Relaxed structures: PbCdS2

In PbCdS2, every Cd atom was replaced by Mg, Zn or Hg. Each began in the structure of PbCdS2, and the atoms and the lattice relaxed within its symmetry.

PbMgS2 (R3m), unstable to distortion according to a learned potential, relaxed in PBE (VASP):
{"group": "R3m", "cell": {"a": 4.134, "c": 46.412}, "sites": [["Mg", "3a", 0, 0, 0.2426], ["Mg", "3a", 0, 0, 0.5078], ["Pb", "3a", 0, 0, 0.7584], ["Pb", "3a", 0, 0, 0.9944], ["S", "3a", 0, 0, 0.0609], ["S", "3a", 0, 0, 0.2974], ["S", "3a", 0, 0, 0.5624], ["S", "3a", 0, 0, 0.8262]]}

PbZnS2 (R3m), unstable to distortion according to a learned potential, relaxed in PBE (VASP):
{"group": "R3m", "cell": {"a": 3.968, "c": 46.951}, "sites": [["Pb", "3a", 0, 0, 0.7596], ["Pb", "3a", 0, 0, 0.9929], ["S", "3a", 0, 0, 0.0607], ["S", "3a", 0, 0, 0.2943], ["S", "3a", 0, 0, 0.5623], ["S", "3a", 0, 0, 0.8292], ["Zn", "3a", 0, 0, 0.2414], ["Zn", "3a", 0, 0, 0.5095]]}

PbHgS2 (R3m), unstable to distortion according to a learned potential, relaxed in PBE (VASP):
{"group": "R3m", "cell": {"a": 4.28, "c": 47.267}, "sites": [["Hg", "3a", 0, 0, 0.4947], ["Hg", "3a", 0, 0, 0.7559], ["Pb", "3a", 0, 0, 0.0041], ["Pb", "3a", 0, 0, 0.2437], ["S", "3a", 0, 0, 0.1773], ["S", "3a", 0, 0, 0.4375], ["S", "3a", 0, 0, 0.6983], ["S", "3a", 0, 0, 0.9385]]}

PbMgS2 (R3m), held on the lattice of PbCdS2, relaxed in PBE (VASP):
{"group": "R3m", "cell": {"a": 4.253, "c": 46.863}, "sites": [["Mg", "3a", 0, 0, 0.2423], ["Mg", "3a", 0, 0, 0.5079], ["Pb", "3a", 0, 0, 0.7576], ["Pb", "3a", 0, 0, 0.9933], ["S", "3a", 0, 0, 0.0615], ["S", "3a", 0, 0, 0.2977], ["S", "3a", 0, 0, 0.5628], ["S", "3a", 0, 0, 0.8269]]}
